Relaxed structures: InAl2BN4

In InAl2BN4, every Al atom was replaced by Sc or Ga. Each began in the structure of InAl2BN4, and the atoms and the lattice relaxed within its symmetry.

InAl2BN4 (P3m1), unstable to distortion according to a learned potential, relaxed in r2SCAN (VASP):
{"group": "P3m1", "cell": {"a": 3.094, "c": 10.155}, "sites": [["Al", "1a", 0, 0, 0.2345], ["Al", "1c", "2/3", "1/3", 0.9871], ["B", "1a", 0, 0, 0.7801], ["In", "1c", "2/3", "1/3", 0.5163], ["N", "1a", 0, 0, 0.4154], ["N", "1a", 0, 0, 0.927], ["N", "1c", "2/3", "1/3", 0.1705], ["N", "1c", "2/3", "1/3", 0.7291]]}

InSc2BN4 (P3m1), unstable to distortion according to a learned potential, relaxed in r2SCAN (VASP):
{"group": "P3m1", "cell": {"a": 3.392, "c": 10.361}, "sites": [["B", "1a", 0, 0, 0.7774], ["In", "1c", "2/3", "1/3", 0.5208], ["N", "1a", 0, 0, 0.4405], ["N", "1a", 0, 0, 0.9143], ["N", "1c", "2/3", "1/3", 0.1698], ["N", "1c", "2/3", "1/3", 0.7298], ["Sc", "1a", 0, 0, 0.2392], ["Sc", "1c", "2/3", "1/3", 0.9681]]}

InSc2BN4 (P3m1), unstable to distortion according to a learned potential, relaxed in PBE (VASP):
{"group": "P3m1", "cell": {"a": 3.401, "c": 10.437}, "sites": [["B", "1a", 0, 0, 0.7776], ["In", "1c", "2/3", "1/3", 0.5211], ["N", "1a", 0, 0, 0.4391], ["N", "1a", 0, 0, 0.9144], ["N", "1c", "2/3", "1/3", 0.1696], ["N", "1c", "2/3", "1/3", 0.7303], ["Sc", "1a", 0, 0, 0.2389], ["Sc", "1c", "2/3", "1/3", 0.969]]}

InGa2BN4 (P3m1), unstable to distortion according to a learned potential, relaxed in r2SCAN (VASP):
{"group": "P3m1", "cell": {"a": 3.139, "c": 10.373}, "sites": [["B", "1a", 0, 0, 0.7761], ["Ga", "1a", 0, 0, 0.2398], ["Ga", "1c", "2/3", "1/3", 0.9868], ["In", "1c", "2/3", "1/3", 0.5181], ["N", "1a", 0, 0, 0.422], ["N", "1a", 0, 0, 0.9199], ["N", "1c", "2/3", "1/3", 0.1716], ["N", "1c", "2/3", "1/3", 0.7256]]}

InGa2BN4 (P3m1), held on the lattice of InAl2BN4, relaxed in r2SCAN (VASP):
{"group": "P3m1", "cell": {"a": 3.094, "c": 10.155}, "sites": [["B", "1a", 0, 0, 0.775], ["Ga", "1a", 0, 0, 0.2393], ["Ga", "1c", "2/3", "1/3", 0.9867], ["In", "1c", "2/3", "1/3", 0.5188], ["N", "1a", 0, 0, 0.4219], ["N", "1a", 0, 0, 0.9203], ["N", "1c", "2/3", "1/3", 0.1719], ["N", "1c", "2/3", "1/3", 0.7262]]}

InGa2BN4 (P3m1), held on the lattice of InAl2BN4, relaxed in PBE (VASP):
{"group": "P3m1", "cell": {"a": 3.114, "c": 10.234}, "sites": [["B", "1a", 0, 0, 0.7747], ["Ga", "1a", 0, 0, 0.2395], ["Ga", "1c", "2/3", "1/3", 0.9866], ["In", "1c", "2/3", "1/3", 0.5192], ["N", "1a", 0, 0, 0.422], ["N", "1a", 0, 0, 0.9196], ["N", "1c", "2/3", "1/3", 0.1718], ["N", "1c", "2/3", "1/3", 0.7266]]}
